NaAlS2 (I41/amd)

NaAlS2 was modelled from NaBiS2 (I41/amd) by replacing Bi by Al.

We optimised the atoms and lattice with plane-wave PBEsol in VASP, keeping the symmetry. We then ran G0W0@PBE (VASP) and r2SCAN (GPAW) on the result. For comparison we relaxed it with the machine-learned potential SevenNet-l3i5+D3(BJ).

Computing times, on virtual CPUs of a shared server
Method | k-points | One run
PBEsol (VASP) | 6×6×6 | not given
r2SCAN (GPAW) | 6×6×6 | 4.4 min on 2 CPUs
HSE06@PBE (GPAW) | 3×3×3 | 40 s on 2 CPUs
G0W0@PBE (VASP) | 3×3×3 | not given
SevenNet-l3i5+D3(BJ) | n/a | under 1 s on 1 CPU
One run is the wall time to compute the 8-atom cell from scratch, at fixed geometry with those k-points, plus any analysis of its bands, orbitals and charges, which differs between methods.

A machine-learned potential finds that this structure, once disturbed, distorts and gains at least 165 meV per atom. The G0W0@PBE k-mesh misses a band edge, which was reached by a step of 0.26 eV along the PBEsol bands. The formation energy's elemental references include the S8 molecule.

The crystal is tetragonal (I41/amd). Its primitive cell in extended XYZ format, in Å:
8
Lattice="-2.6213 2.6213 5.1969 2.6213 -2.6213 5.1969 2.6213 2.6213 -5.1969" pbc="T T T"
Na 0 0 0
Na 0 2.621 2.598
S 2.621 0 4.877
S 2.621 0 0.32
S 0 0 7.475
S 0 0 2.919
Al 2.621 0 2.598
Al 0 0 5.197

Na has 6 S at 2.64 to 2.92 Å; Al has 6 S at 2.28 to 2.64 Å.

Band gap (eV): PBEsol gives 2.08, G0W0@PBE gives 3.35, r2SCAN gives 2.60
Formation energy (eV/atom): PBEsol gives −1.079, SevenNet-l3i5+D3(BJ) gives −1.203
Volume per atom (Å³): PBEsol gives 17.85, SevenNet-l3i5+D3(BJ) gives 17.56
Harmonic-mean electron mass (m_e): PBEsol gives 0.552
Harmonic-mean hole mass (m_e): PBEsol gives 0.45
Mean electronic permittivity: PBEsol gives 6.22

In PBEsol the gap is indirect; the valence edge is mainly S p; the conduction edge is mainly Al s and S p.

At 0 K, PBEsol finds it unstable, with imaginary vibration at the zone centre (down to 183i cm⁻¹).